Computed properties of Sc6Ru5Ge (Immm)

The starting structure is a calculated one from the Alexandria database (agm006131336).

Method
Structure relaxed by r2SCAN in our DFT code. Also run on that structure: the hybrid HSE06 (our DFT code). Relaxed separately: PBEsol (our DFT code) and the machine-learned potential SevenNet-0.

Computing times, on virtual CPUs of a shared AMD EPYC server
Method | k-points | One run
r2SCAN (our DFT code) | 7×7×7 | 1.8 min on 1 CPU
r2SCAN (VASP) | 7×7×7 | not given
PBEsol (our DFT code) | 7×7×7 | 68 s on 1 CPU
r2SCAN+D3(BJ)-ATM+SOC (our DFT code) | 7×7×7 | 80 s on 4 CPUs
HSE06 (our DFT code) | 7×7×7 | 46 s on 16 CPUs
SevenNet-0 | n/a | under 1 s on 1 CPU
PBEsol+DMFT (w2dynamics) | 8×8×8 | not given
One run is the wall time to compute the 12-atom cell from scratch, at fixed geometry with those k-points, plus any analysis of its bands, orbitals and charges, which differs between methods. DMFT's k-points and times are for primitive cells, which can have fewer atoms, and one run covers its bands and all the iterations of its loop.

HSE06 tends to make a metal's bands too wide and its moments too large, so a GGA is often nearer to measurement. The density of states is a broadened average over interpolated bands, and can be 20% or more from the value at the Fermi level itself.

Structure
The crystal is orthorhombic (Immm). Its primitive cell in POSCAR format:
Sc6Ru5Ge
1.0
4.5157 0 0
0 6.5076 0
2.2578 -3.2538 6.7807
Sc Ge Ru
6 1 5
Direct
0 0.2351 0
0 0.7649 0
0.6712 0.5859 0.6576
0.3288 0.4141 0.3424
0.6712 0.0717 0.6576
0.3288 0.9283 0.3424
0.5 0.5 0
0.5 0 0
0.8325 0.1675 0.3349
0.1675 0.8325 0.6651
0.1623 0.3377 0.6754
0.8377 0.6623 0.3246

Properties
Property | Method and value
Formation energy (eV/atom) | r2SCAN gives −0.678, PBEsol gives −0.602, SevenNet-0 gives −0.624
Volume per atom (Å³) | r2SCAN gives 16.61, PBEsol gives 16.17, SevenNet-0 gives 16.75
Bulk modulus (GPa) | PBEsol gives 147, SevenNet-0 gives 140
Density of states within 0.4 eV of E_F (states/eV per atom) | r2SCAN gives 0.41, HSE06 gives 0.31, PBEsol gives 0.45
Shear modulus (GPa) | PBEsol gives 66, SevenNet-0 gives 37
Debye temperature from elasticity (K) | PBEsol gives 397, SevenNet-0 gives 303
Highest phonon at Γ (cm⁻¹) | PBEsol gives 306, SevenNet-0 gives 259

It has no band gap in r2SCAN, and the states at the Fermi level are mainly Sc d and Ru d. It has none in HSE06 either. Dynamical mean-field theory (PBEsol+DMFT in w2dynamics; U = 4.7 eV and J = 0.62 eV on Ru d) describes the paramagnet at 600 K. Such results depend on U and J. The paramagnet is a Fermi liquid. It has a mass enhancement of 1.1 and no large unscreened d moment.

Stability
At 0 K, PBEsol finds no imaginary vibration at the zone centre.